Relaxed structures: Li3TaO4

In Li3TaO4, one O atom in 16 (5-fold site) was replaced by N or P. All runs used one cell of 32 atoms, in which the atoms and the lattice relaxed.

Li3TaO4 (P2/c), relaxed in PBEsol (VASP):
{"group": "P2/c", "cell": {"a": 5.105, "b": 6.021, "c": 5.102, "beta": 108.71}, "sites": [["Li", "2e", 0, 0.0838, 0.75], ["Li", "2e", 0, 0.3678, 0.25], ["Li", "2f", 0.5, 0.1241, 0.25], ["O", "4g", 0.2561, 0.1361, 0.5176], ["O", "4g", 0.275, 0.3917, 0.0002], ["Ta", "2f", 0.5, 0.3453, 0.75]]}

N substituting for O (5-fold site) in Li3TaO4 (P2/c), 1 in 16, spin-polarized, relaxed in PBEsol (VASP):
32
Lattice="3.4385 -0.0148 4.8618 -0.0098 6.0275 -0.0114 -6.7835 0.0019 4.8085" pbc="T T T"
Li -0.413 2.219 1.199
Li -0.429 5.499 1.206
O -2.12 5.21 2.31
O -2.256 2.349 2.388
O 0.562 3.656 2.426
O 0.477 0.804 2.472
Li -1.287 3.901 3.549
Ta -3.834 2.087 3.614
Ta 1.307 2.066 3.622
Li -3.812 5.276 3.597
Li 1.29 5.26 3.627
Li -1.227 0.572 3.655
O -2.976 0.822 4.736
O 2.13 0.811 4.785
N -0.309 2.302 4.847
O -5.389 2.357 4.813
O -3.088 3.671 4.822
O 2.047 3.662 4.854
O -5.514 5.197 4.9
O -0.417 5.16 4.9
Li -4.652 0.743 6.02
Li -2.096 2.214 6.046
Ta -4.643 3.944 6.031
Ta 0.447 3.906 6.032
Li -2.106 5.53 6.022
Li 0.504 0.675 6.128
O -3.899 2.378 7.225
O -3.796 5.21 7.156
O -1.238 0.804 7.347
O -1.096 3.672 7.29
Li -2.912 0.473 8.464
Li -2.93 3.804 8.462

P substituting for O (5-fold site) in Li3TaO4 (P2/c), 1 in 16, spin-polarized, relaxed in PBEsol (VASP):
32
Lattice="3.4959 -0.0288 4.8746 -0.071 6.0931 0.0145 -7.0949 0.0913 4.9614" pbc="T T T"
Li -0.306 2.273 1.119
Li -0.471 5.519 1.137
O -2.183 5.29 2.326
O 0.55 3.65 2.428
O 0.566 0.783 2.466
O -2.492 2.456 2.546
Li -1.253 3.936 3.392
Li -1.076 0.273 3.492
Ta 1.357 2.066 3.654
Li 1.322 5.269 3.688
Ta -4.056 2.202 3.788
Li -4.156 5.436 3.755
O 2.215 0.825 4.81
O -3.386 0.862 4.909
P -0.772 2.074 4.92
O -5.688 2.518 4.944
O 1.919 3.653 4.935
O -0.521 5.149 4.906
O -3.423 3.801 5.017
O -5.882 5.33 5.064
Ta 0.293 3.99 6.14
Li -2.333 5.774 6.113
Li -4.961 0.829 6.155
Ta -4.97 4.096 6.187
Li 0.806 0.772 6.312
Li -2.514 2.467 6.458
O -4.116 5.338 7.342
O -4.189 2.539 7.424
O -1.229 3.855 7.432
O -1.487 0.955 7.531
Li -3.135 0.555 8.613
Li -3.151 3.956 8.605
